Relaxed structures: FeCl2

A second layer was laid on a sheet of FeCl2, in different stackings. The atoms and the in-plane lattice relaxed, and the threefold axis kept the layers from sliding.

A sheet of FeCl2, spin-polarized, relaxed in r2SCAN+rVV10 (VASP):
3
Lattice="1.7478 -3.0273 0 1.7478 3.0273 0 0 0 15.8164" pbc="T T F"
Cl 1.748 1.009 6.516
Fe 0 0 7.908
Cl 1.748 -1.009 9.3

A sheet of FeCl2, spin-polarized, relaxed in rev-vdW-DF2 (VASP):
3
Lattice="1.7334 -3.0023 0 1.7334 3.0023 0 0 0 15.8164" pbc="T T F"
Cl 1.733 1.001 6.496
Fe 0 0 7.908
Cl 1.733 -1.001 9.321

A sheet of FeCl2, two layers, parallel, Cl over Cl, spin-polarized, relaxed in r2SCAN+rVV10 (VASP):
6
Lattice="1.7462 -3.0244 0 1.7462 3.0244 0 0 0 22.3199" pbc="T T F"
Cl 0 0 6.581
Fe 1.746 -1.008 7.974
Cl 1.746 1.008 9.366
Cl 1.746 1.008 12.954
Fe 0 0 14.346
Cl 1.746 -1.008 15.739

A sheet of FeCl2, two layers, parallel, Cl over Cl, spin-polarized, relaxed in rev-vdW-DF2 (VASP):
6
Lattice="1.7318 -2.9996 0 1.7318 2.9996 0 0 0 22.3199" pbc="T T F"
Cl 0 0 6.569
Fe 1.732 -1 7.983
Cl 1.732 1 9.397
Cl 1.732 1 12.923
Fe 0 0 14.337
Cl 1.732 -1 15.751

A sheet of FeCl2, two layers, parallel, Cl over Fe, spin-polarized, relaxed in r2SCAN+rVV10 (VASP):
6
Lattice="1.7478 -3.0273 0 1.7478 3.0273 0 0 0 21.6199" pbc="T T F"
Cl 0 0 6.485
Fe 1.748 -1.009 7.877
Cl 1.748 1.009 9.266
Cl 1.748 -1.009 12.354
Fe 1.748 1.009 13.743
Cl 0 0 15.135

A sheet of FeCl2, two layers, parallel, Cl over Fe, spin-polarized, relaxed in rev-vdW-DF2 (VASP):
6
Lattice="1.7335 -3.0025 0 1.7335 3.0025 0 0 0 21.6199" pbc="T T F"
Cl 0 0 6.448
Fe 1.734 -1.001 7.861
Cl 1.734 1.001 9.272
Cl 1.734 -1.001 12.348
Fe 1.734 1.001 13.759
Cl 0 0 15.172

A sheet of FeCl2, two layers, parallel, Cl over a deeper Cl, spin-polarized, relaxed in r2SCAN+rVV10 (VASP):
6
Lattice="1.7478 -3.0273 0 1.7478 3.0273 0 0 0 21.6199" pbc="T T F"
Cl 0 0 6.489
Fe 1.748 -1.009 7.881
Cl 1.748 1.009 9.27
Cl 0 0 12.349
Fe 1.748 -1.009 13.739
Cl 1.748 1.009 15.131

A sheet of FeCl2, two layers, parallel, Cl over a deeper Cl, spin-polarized, relaxed in rev-vdW-DF2 (VASP):
6
Lattice="1.7342 -3.0037 0 1.7342 3.0037 0 0 0 21.6199" pbc="T T F"
Cl 0 0 6.454
Fe 1.734 -1.001 7.866
Cl 1.734 1.001 9.276
Cl 0 0 12.344
Fe 1.734 -1.001 13.754
Cl 1.734 1.001 15.166

A sheet of FeCl2, two layers, turned 180°, Cl over Cl, spin-polarized, relaxed in r2SCAN+rVV10 (VASP):
6
Lattice="1.7459 -3.024 0 1.7459 3.024 0 0 0 22.3199" pbc="T T F"
Cl 0 0 6.569
Fe 1.746 -1.008 7.963
Cl 1.746 1.008 9.356
Cl 1.746 1.008 12.964
Fe 1.746 -1.008 14.357
Cl 0 0 15.751

A sheet of FeCl2, two layers, turned 180°, Cl over Cl, spin-polarized, relaxed in rev-vdW-DF2 (VASP):
6
Lattice="1.7319 -2.9998 0 1.7319 2.9998 0 0 0 22.3199" pbc="T T F"
Cl 0 0 6.561
Fe 1.732 -1 7.975
Cl 1.732 1 9.389
Cl 1.732 1 12.931
Fe 1.732 -1 14.345
Cl 0 0 15.759
